Crystal record: ScPd2CuGa2 (P-3m1)

ScPd2CuGa2 was built from ScPd2AgGa2 (P-3m1) by replacing Ag by Cu.

Structure relaxed by r2SCAN in our DFT code. Also run on that structure: the hybrid HSE06 (our DFT code). Relaxed separately: PBEsol (our DFT code) and the machine-learned potential PET-OMat-S.

Computing times, on virtual CPUs of a shared AMD EPYC server
Method | k-points | One run
r2SCAN (our DFT code) | 10×10×7 | 45 s on 1 CPU
r2SCAN (GPAW) | 10×10×7 | not given
PBEsol (our DFT code) | 10×10×7 | 34 s on 1 CPU
r2SCAN+D3(BJ) (our DFT code) | 10×10×7 | 37 s on 1 CPU
HSE06 (our DFT code) | 8×8×6 | 2 min on 4 CPUs
PET-OMat-S | n/a | under 1 s on 1 CPU
One run is the wall time to compute the 6-atom cell from scratch, at fixed geometry with those k-points, plus any analysis of its bands, orbitals and charges, which differs between methods.

A machine-learned potential finds that this structure, once disturbed, distorts and gains at least 11 meV per atom. HSE06 tends to make a metal's bands too wide and its moments too large, so a GGA is often nearer to measurement. The density of states is a broadened average over interpolated bands, and can be 20% or more from the value at the Fermi level itself.

Property | r2SCAN | HSE06 | PBEsol | PET-OMat-S
Formation energy (eV/atom) | −0.631 | n/a | −0.631 | −0.603
Volume per atom (Å³) | 15.52 | n/a | 15.19 | 15.93
Bulk modulus (GPa) | n/a | n/a | 128 | 112
Density of states at E_F (states/eV per atom) | 0.41 | 0.34 | 0.44 | n/a
Shear modulus (GPa) | n/a | n/a | 21 | 23
Debye temperature from elasticity (K) | n/a | n/a | 214 | 225
Highest phonon at Γ (cm⁻¹) | n/a | n/a | 233 | 226

It has no band gap in r2SCAN. It has none in HSE06 either.

At 0 K, PBEsol finds no imaginary vibration at the zone centre, though PET-OMat-S finds it unstable, with imaginary vibration in a supercell of 48 atoms (down to 40i cm⁻¹).

The crystal is trigonal (P-3m1). Its primitive cell in JSON:
{"lattice_angstrom": [[4.3276, 0.0, 0.0], [-2.1638, 3.7478, 0.0], [0.0, 0.0, 5.7428]], "species": ["Sc", "Ga", "Ga", "Pd", "Pd", "Cu"], "fractional": [[0.0, 0.0, 0.0], [0.3333, 0.6667, 0.7262], [0.6667, 0.3333, 0.2738], [0.3333, 0.6667, 0.2748], [0.6667, 0.3333, 0.7252], [0.0, 0.0, 0.5]]}